Relaxed structures: Ti2WIn

One point defect at a time was put into Ti2WIn: In vacancy; W-on-In antisite; W vacancy. The perfect cell has 32 atoms. Its lattice was held, and the atoms relaxed.

Ti2WIn (P4/mmm), relaxed in r2SCAN+SOC:
{"group": "P4/mmm", "cell": {"a": 3.291, "c": 6.422}, "sites": [["In", "1d", 0.5, 0.5, 0.5], ["Ti", "2g", 0, 0, 0.2214], ["W", "1c", 0.5, 0.5, 0]]}

A neutral In vacancy in Ti2WIn (P4/mmm), 32-atom cell, relaxed in r2SCAN:
{"group": "I4/mmm", "cell": {"a": 9.316, "c": 12.835}, "sites": [["In", "2b", 0, 0, 0.5], ["In", "4c", 0, 0.5, 0], ["In", "8h", 0.25, 0.25, 0.5], ["Ti", "16n", 0, 0.2402, 0.1374], ["Ti", "16n", 0, 0.2509, 0.3603], ["W", "4d", 0, 0.5, 0.25], ["W", "4e", 0, 0, 0.2552], ["W", "8f", 0.25, 0.25, 0.25]]}

A neutral In vacancy in Ti2WIn (P4/mmm), 32-atom cell, relaxed in PBEsol:
{"group": "I4/mmm", "cell": {"a": 9.239, "c": 12.742}, "sites": [["In", "2b", 0, 0, 0.5], ["In", "4c", 0, 0.5, 0], ["In", "8h", 0.2494, 0.2494, 0.5], ["Ti", "16n", 0, 0.2404, 0.1369], ["Ti", "16n", 0, 0.2509, 0.3601], ["W", "4d", 0, 0.5, 0.25], ["W", "4e", 0, 0, 0.2546], ["W", "8f", 0.25, 0.25, 0.25]]}

A neutral W-on-In antisite in Ti2WIn (P4/mmm), 32-atom cell, relaxed in r2SCAN:
{"group": "I4/mmm", "cell": {"a": 9.316, "c": 12.835}, "sites": [["In", "2b", 0, 0, 0.5], ["In", "4c", 0, 0.5, 0], ["In", "8h", 0.2466, 0.2466, 0], ["Ti", "16n", 0, 0.2409, 0.1361], ["Ti", "16n", 0, 0.2517, 0.3605], ["W", "2a", 0, 0, 0], ["W", "4d", 0, 0.5, 0.25], ["W", "4e", 0, 0, 0.2563], ["W", "8f", 0.25, 0.25, 0.25]]}

A neutral W-on-In antisite in Ti2WIn (P4/mmm), 32-atom cell, relaxed in PBEsol:
{"group": "I4/mmm", "cell": {"a": 9.239, "c": 12.742}, "sites": [["In", "2b", 0, 0, 0.5], ["In", "4c", 0, 0.5, 0], ["In", "8h", 0.2474, 0.2474, 0], ["Ti", "16n", 0, 0.241, 0.1357], ["Ti", "16n", 0, 0.2517, 0.3605], ["W", "2a", 0, 0, 0], ["W", "4d", 0, 0.5, 0.25], ["W", "4e", 0, 0, 0.2553], ["W", "8f", 0.25, 0.25, 0.25]]}

A neutral W vacancy in Ti2WIn (P4/mmm), 32-atom cell, relaxed in r2SCAN:
{"group": "I4/mmm", "cell": {"a": 9.316, "c": 12.835}, "sites": [["In", "4d", 0, 0.5, 0.25], ["In", "4e", 0, 0, 0.2553], ["In", "8f", 0.25, 0.25, 0.25], ["Ti", "16n", 0, 0.2431, 0.1077], ["Ti", "16n", 0, 0.2524, 0.3896], ["W", "2b", 0, 0, 0.5], ["W", "4c", 0, 0.5, 0], ["W", "8h", 0.2487, 0.2487, 0.5]]}

A neutral W vacancy in Ti2WIn (P4/mmm), 32-atom cell, relaxed in PBEsol:
{"group": "I4/mmm", "cell": {"a": 9.239, "c": 12.742}, "sites": [["In", "4d", 0, 0.5, 0.25], ["In", "4e", 0, 0, 0.2555], ["In", "8f", 0.25, 0.25, 0.25], ["Ti", "16n", 0, 0.2424, 0.1076], ["Ti", "16n", 0, 0.2525, 0.3895], ["W", "2b", 0, 0, 0.5], ["W", "4c", 0, 0.5, 0], ["W", "8h", 0.2484, 0.2484, 0.5]]}

A neutral W vacancy in Ti2WIn (P4/mmm), 32-atom cell, relaxed in r2SCAN+SOC:
{"group": "I4/mmm", "cell": {"a": 9.31, "c": 12.843}, "sites": [["In", "4d", 0, 0.5, 0.25], ["In", "4e", 0, 0, 0.2551], ["In", "8f", 0.25, 0.25, 0.25], ["Ti", "16n", 0, 0.2432, 0.1078], ["Ti", "16n", 0, 0.2524, 0.3894], ["W", "2b", 0, 0, 0.5], ["W", "4c", 0, 0.5, 0], ["W", "8h", 0.2486, 0.2486, 0.5]]}
